Mn2NiGe (P4/mmm)

The starting structure is a calculated one from the Alexandria database (agm001246376).

The geometry is from PBEsol (VASP, 500 eV cutoff) under symmetry constraints. Values from the machine-learned potential PET-OMat-S follow a separate relaxation.

Computing times, on virtual CPUs of a shared Intel Xeon server
Method | k-points | One run
PBEsol (VASP) | 10×10×10 | not given
r2SCAN (VASP) | 10×10×10 | not given
RPA@PBEsol (VASP) | n/a | not given
PET-OMat-S | n/a | under 1 s on 1 CPU
PBEsol+DMFT (w2dynamics) | 18×18×18 | 8.3 min on 8 CPUs
One run is the wall time to compute the 4-atom cell from scratch, at fixed geometry with those k-points, plus any analysis of its bands, orbitals and charges, which differs between methods. The RPA's time for a cell covers about twenty starts of its program, on the primitive cell and several k-meshes, which count as one run. DMFT's k-points and times are for primitive cells, which can have fewer atoms, and one run covers its bands and all the iterations of its loop.

The formation energy's elemental references include antiferromagnetic fcc Mn. The anisotropy is the energy with the spins across an axis, as a mean over such directions, less that with them along it. Here that axis is the crystal's main axis of symmetry. It is the spin-orbit part alone, with no dipolar or shape energy, for a perfectly ordered crystal at 0 K, from the magnetic force theorem on a finer k-mesh than the one listed (in the first method, 18×18×18). In tests on 17 metals, PBEsol gave the measured sign for 16, but came within a factor of two for only 10. Bulk Mn2NiGe was computed with parallel spins. At its relaxed geometry under PBEsol, the lower of two antiparallel starts ends about 30 meV per magnetic atom higher, and no other order was tried.

Property | PBEsol | PET-OMat-S
Formation energy (eV/atom) | −0.153 | −0.160
Spin moment per atom (μB) | 1.17 | n/a
Volume per atom (Å³) | 11.71 | 12.25
Magnetocrystalline anisotropy (positive for an easy axis), in meV/atom | 0.156 | n/a

It has no band gap in PBEsol, and the states at the Fermi level are mainly Mn d and Ni d. r2SCAN in the program VASP disagrees on the spin moment per atom, giving 1.95 μB. LDA in the program GPAW disagrees on the magnetocrystalline anisotropy (positive for an easy axis), giving 0.028 meV/atom. Dynamical mean-field theory (PBEsol+DMFT in w2dynamics; U = 6 eV and J = 0.76 eV on Mn d; U = 8.5 eV and J = 0.93 eV on Ni d) describes the paramagnet at 600 K. Such results depend on U and J. The paramagnet is a bad metal, in which d electrons of Mn scatter too strongly to form quasiparticles, so it has no mass enhancement. It has unscreened d moments of up to 2.5 μB.

At 0 K, PBEsol finds no imaginary vibration at the zone centre. The RPA's numerical error is about 5 meV per atom in a crystal with a clear gap and 15 in one without (40 in a magnetic metal), or at times three times that, so it doesn't resolve smaller differences. Its formation energies count from magnetic elements whose own energies can be 0.1 to 0.2 eV per atom off. In RPA@PBEsol (VASP), at the PBEsol geometry and so with some strain energy, this crystal's formation energy from the elements is −0.163 eV/atom.

data_Mn2NiGe
_symmetry_space_group_name_H-M 'P4/mmm'
_symmetry_Int_Tables_number 123
_cell_length_a 3.597
_cell_length_b 3.597
_cell_length_c 3.62
_cell_angle_alpha 90
_cell_angle_beta 90
_cell_angle_gamma 90
loop_
_atom_site_label
_atom_site_fract_x
_atom_site_fract_y
_atom_site_fract_z
Mn1 0 0.5 0.5
Ni1 0 0 0
Ge1 0.5 0.5 0